Relaxed structures: CuInS2

In CuInS2, every In atom was replaced by Sc, Y or Tl. Each began in the structure of CuInS2, and the atoms and the lattice relaxed within its symmetry.

CuInS2 (P-4m2), relaxed in r2SCAN (VASP):
{"group": "P-4m2", "cell": {"a": 3.931, "c": 5.489}, "sites": [["Cu", "1a", 0, 0, 0], ["In", "1c", 0.5, 0.5, 0.5], ["S", "2g", 0, 0.5, 0.2222]]}

CuInS2 (P-4m2), relaxed in LDA (GPAW):
{"group": "P-4m2", "cell": {"a": 3.862, "c": 5.402}, "sites": [["Cu", "1a", 0, 0, 0], ["In", "1c", 0.5, 0.5, 0.5], ["S", "2g", 0, 0.5, 0.2178]]}

CuInS2 (P-4m2), relaxed in LAK (VASP):
{"group": "P-4m2", "cell": {"a": 3.99, "c": 5.58}, "sites": [["Cu", "1a", 0, 0, 0], ["In", "1c", 0.5, 0.5, 0.5], ["S", "2g", 0, 0.5, 0.2273]]}

CuInS2 (P-4m2), relaxed in vdW-DF2 (SIESTA):
{"group": "P-4m2", "cell": {"a": 4.118, "c": 5.731}, "sites": [["Cu", "1a", 0, 0, 0], ["In", "1c", 0.5, 0.5, 0.5], ["S", "2g", 0, 0.5, 0.2237]]}

CuScS2 (P-4m2), relaxed in r2SCAN (VASP):
{"group": "P-4m2", "cell": {"a": 3.972, "c": 5.304}, "sites": [["Cu", "1a", 0, 0, 0], ["S", "2g", 0, 0.5, 0.2285], ["Sc", "1c", 0.5, 0.5, 0.5]]}

CuScS2 (P-4m2), relaxed in PBEsol (VASP):
{"group": "P-4m2", "cell": {"a": 3.932, "c": 5.258}, "sites": [["Cu", "1a", 0, 0, 0], ["S", "2g", 0, 0.5, 0.2262], ["Sc", "1c", 0.5, 0.5, 0.5]]}

CuScS2 (P-4m2), relaxed in vdW-DF2 (SIESTA):
{"group": "P-4m2", "cell": {"a": 4.093, "c": 5.517}, "sites": [["Cu", "1a", 0, 0, 0], ["S", "2g", 0, 0.5, 0.2417], ["Sc", "1c", 0.5, 0.5, 0.5]]}

CuYS2 (P-4m2), unstable to distortion according to a learned potential, relaxed in PBEsol (VASP):
{"group": "P-4m2", "cell": {"a": 4.141, "c": 5.23}, "sites": [["Cu", "1a", 0, 0, 0], ["S", "2g", 0, 0.5, 0.2058], ["Y", "1c", 0.5, 0.5, 0.5]]}

CuYS2 (P-4m2), unstable to distortion according to a learned potential, relaxed in LDA (GPAW):
{"group": "P-4m2", "cell": {"a": 4.084, "c": 5.22}, "sites": [["Cu", "1a", 0, 0, 0], ["S", "2g", 0, 0.5, 0.2051], ["Y", "1c", 0.5, 0.5, 0.5]]}

CuYS2 (P-4m2), unstable to distortion according to a learned potential, relaxed in LAK (VASP):
{"group": "P-4m2", "cell": {"a": 4.233, "c": 5.403}, "sites": [["Cu", "1a", 0, 0, 0], ["S", "2g", 0, 0.5, 0.2152], ["Y", "1c", 0.5, 0.5, 0.5]]}

CuYS2 (P-4m2), unstable to distortion according to a learned potential, relaxed in vdW-DF2 (SIESTA):
{"group": "P-4m2", "cell": {"a": 4.324, "c": 5.482}, "sites": [["Cu", "1a", 0, 0, 0], ["S", "2g", 0, 0.5, 0.2224], ["Y", "1c", 0.5, 0.5, 0.5]]}

CuTlS2 (P-4m2), relaxed in r2SCAN (VASP):
{"group": "P-4m2", "cell": {"a": 3.992, "c": 5.596}, "sites": [["Cu", "1a", 0, 0, 0], ["S", "2g", 0, 0.5, 0.2065], ["Tl", "1c", 0.5, 0.5, 0.5]]}

CuTlS2 (P-4m2), relaxed in PBEsol (VASP):
{"group": "P-4m2", "cell": {"a": 3.963, "c": 5.554}, "sites": [["Cu", "1a", 0, 0, 0], ["S", "2g", 0, 0.5, 0.2037], ["Tl", "1c", 0.5, 0.5, 0.5]]}

CuTlS2 (P-4m2), relaxed in vdW-DF2 (SIESTA):
{"group": "P-4m2", "cell": {"a": 4.219, "c": 5.847}, "sites": [["Cu", "1a", 0, 0, 0], ["S", "2g", 0, 0.5, 0.2028], ["Tl", "1c", 0.5, 0.5, 0.5]]}

CuScS2 (P-4m2), held on the lattice of CuInS2, relaxed in r2SCAN (VASP):
{"group": "P-4m2", "cell": {"a": 3.932, "c": 5.489}, "sites": [["Cu", "1a", 0, 0, 0], ["S", "2g", 0, 0.5, 0.2301], ["Sc", "1c", 0.5, 0.5, 0.5]]}

CuScS2 (P-4m2), held on the lattice of CuInS2, relaxed in PBEsol (VASP):
{"group": "P-4m2", "cell": {"a": 3.906, "c": 5.452}, "sites": [["Cu", "1a", 0, 0, 0], ["S", "2g", 0, 0.5, 0.228], ["Sc", "1c", 0.5, 0.5, 0.5]]}

CuScS2 (P-4m2), held on the lattice of CuInS2, relaxed in vdW-DF2 (SIESTA):
{"group": "P-4m2", "cell": {"a": 4.118, "c": 5.731}, "sites": [["Cu", "1a", 0, 0, 0], ["S", "2g", 0, 0.5, 0.2461], ["Sc", "1c", 0.5, 0.5, 0.5]]}
